Relaxed structures: Cu

The amount of V in Cu was varied, by putting it in place of one Cu atom in cells of 27, 16 and 8 atoms. In each cell the atoms and the lattice relaxed.

Cu (Fm-3m), relaxed in TM (VASP):
{"group": "Fm-3m", "cell": {"a": 3.558}, "sites": [["Cu", "4a", 0, 0, 0]]}

Cu (Fm-3m), relaxed in HSE12s (our DFT code):
{"group": "Fm-3m", "cell": {"a": 3.649}, "sites": [["Cu", "4a", 0, 0, 0]]}

V substituting for Cu in Cu (Fm-3m), 3.7% V, spin-polarized, relaxed in r2SCAN (our DFT code):
{"group": "Fm-3m", "cell": {"a": 10.777}, "sites": [["Cu", "24e", 0, 0, 0.333], ["Cu", "32f", 0.1667, 0.1667, 0.3333], ["Cu", "48h", 0, 0.1679, 0.1679], ["V", "4a", 0, 0, 0]]}

V substituting for Cu in Cu (Fm-3m), 3.7% V, spin-polarized, relaxed in PBEsol (VASP):
{"group": "Fm-3m", "cell": {"a": 10.739}, "sites": [["Cu", "24e", 0, 0, 0.3333], ["Cu", "32f", 0.1667, 0.1667, 0.3333], ["Cu", "48h", 0, 0.1675, 0.1675], ["V", "4a", 0, 0, 0]]}

V substituting for Cu in Cu (Fm-3m), 3.7% V, spin-polarized, relaxed in r2SCAN+rVV10 (our DFT code):
{"group": "Fm-3m", "cell": {"a": 10.731}, "sites": [["Cu", "24e", 0, 0, 0.3331], ["Cu", "32f", 0.1667, 0.1667, 0.3333], ["Cu", "48h", 0, 0.1679, 0.1679], ["V", "4a", 0, 0, 0]]}

V substituting for Cu in Cu (Fm-3m), 3.7% V, spin-polarized, relaxed in HSE06 (our DFT code):
{"group": "Fm-3m", "cell": {"a": 10.946}, "sites": [["Cu", "24e", 0, 0, 0.3326], ["Cu", "32f", 0.1667, 0.1667, 0.3333], ["Cu", "48h", 0, 0.1682, 0.1682], ["V", "4a", 0, 0, 0]]}

V substituting for Cu in Cu (Fm-3m), 3.7% V, spin-polarized, relaxed in HSE12s (our DFT code):
{"group": "Fm-3m", "cell": {"a": 11.011}, "sites": [["Cu", "24e", 0, 0, 0.3324], ["Cu", "32f", 0.1666, 0.1666, 0.3334], ["Cu", "48h", 0, 0.1687, 0.1687], ["V", "4a", 0, 0, 0]]}

V substituting for Cu in Cu (Fm-3m), 6.25% V, spin-polarized, relaxed in r2SCAN (our DFT code):
{"group": "Im-3m", "cell": {"a": 7.206}, "sites": [["Cu", "6b", 0, 0, 0.5], ["Cu", "24h", 0, 0.252, 0.252], ["V", "2a", 0, 0, 0]]}

V substituting for Cu in Cu (Fm-3m), 6.25% V, spin-polarized, relaxed in PBEsol (VASP):
{"group": "Im-3m", "cell": {"a": 7.178}, "sites": [["Cu", "6b", 0, 0, 0.5], ["Cu", "24h", 0, 0.2512, 0.2512], ["V", "2a", 0, 0, 0]]}

V substituting for Cu in Cu (Fm-3m), 6.25% V, spin-polarized, relaxed in TM (VASP):
{"group": "Im-3m", "cell": {"a": 7.173}, "sites": [["Cu", "6b", 0, 0, 0.5], ["Cu", "24h", 0, 0.2506, 0.2506], ["V", "2a", 0, 0, 0]]}

V substituting for Cu in Cu (Fm-3m), 6.25% V, spin-polarized, relaxed in r2SCAN+rVV10 (our DFT code):
{"group": "Im-3m", "cell": {"a": 7.175}, "sites": [["Cu", "6b", 0, 0, 0.5], ["Cu", "24h", 0, 0.252, 0.252], ["V", "2a", 0, 0, 0]]}

V substituting for Cu in Cu (Fm-3m), 6.25% V, spin-polarized, relaxed in HSE06 (our DFT code):
{"group": "Im-3m", "cell": {"a": 7.321}, "sites": [["Cu", "6b", 0, 0, 0.5], ["Cu", "24h", 0, 0.2526, 0.2526], ["V", "2a", 0, 0, 0]]}

V substituting for Cu in Cu (Fm-3m), 6.25% V, spin-polarized, relaxed in HSE12s (our DFT code):
{"group": "Im-3m", "cell": {"a": 7.367}, "sites": [["Cu", "6b", 0, 0, 0.5], ["Cu", "24h", 0, 0.2533, 0.2533], ["V", "2a", 0, 0, 0]]}

V substituting for Cu in Cu (Fm-3m), 12.5% V, spin-polarized, relaxed in r2SCAN (our DFT code):
{"group": "Fm-3m", "cell": {"a": 7.271}, "sites": [["Cu", "4b", 0, 0, 0.5], ["Cu", "24d", 0, 0.25, 0.25], ["V", "4a", 0, 0, 0]]}

V substituting for Cu in Cu (Fm-3m), 12.5% V, spin-polarized, relaxed in PBEsol (VASP):
{"group": "Fm-3m", "cell": {"a": 7.236}, "sites": [["Cu", "4b", 0, 0, 0.5], ["Cu", "24d", 0, 0.25, 0.25], ["V", "4a", 0, 0, 0]]}

V substituting for Cu in Cu (Fm-3m), 12.5% V, spin-polarized, relaxed in LDA (GPAW):
{"group": "Fm-3m", "cell": {"a": 7.142}, "sites": [["Cu", "4b", 0, 0, 0.5], ["Cu", "24d", 0, 0.25, 0.25], ["V", "4a", 0, 0, 0]]}

V substituting for Cu in Cu (Fm-3m), 12.5% V, spin-polarized, relaxed in TM (VASP):
{"group": "Fm-3m", "cell": {"a": 7.23}, "sites": [["Cu", "4b", 0, 0, 0.5], ["Cu", "24d", 0, 0.25, 0.25], ["V", "4a", 0, 0, 0]]}

V substituting for Cu in Cu (Fm-3m), 12.5% V, spin-polarized, relaxed in r2SCAN+rVV10 (our DFT code):
{"group": "Fm-3m", "cell": {"a": 7.241}, "sites": [["Cu", "4b", 0, 0, 0.5], ["Cu", "24d", 0, 0.25, 0.25], ["V", "4a", 0, 0, 0]]}

V substituting for Cu in Cu (Fm-3m), 12.5% V, spin-polarized, relaxed in HSE06 (our DFT code):
{"group": "Fm-3m", "cell": {"a": 7.388}, "sites": [["Cu", "4b", 0, 0, 0.5], ["Cu", "24d", 0, 0.25, 0.25], ["V", "4a", 0, 0, 0]]}

V substituting for Cu in Cu (Fm-3m), 12.5% V, spin-polarized, relaxed in HSE12s (our DFT code):
{"group": "Fm-3m", "cell": {"a": 7.443}, "sites": [["Cu", "4b", 0, 0, 0.5], ["Cu", "24d", 0, 0.25, 0.25], ["V", "4a", 0, 0, 0]]}
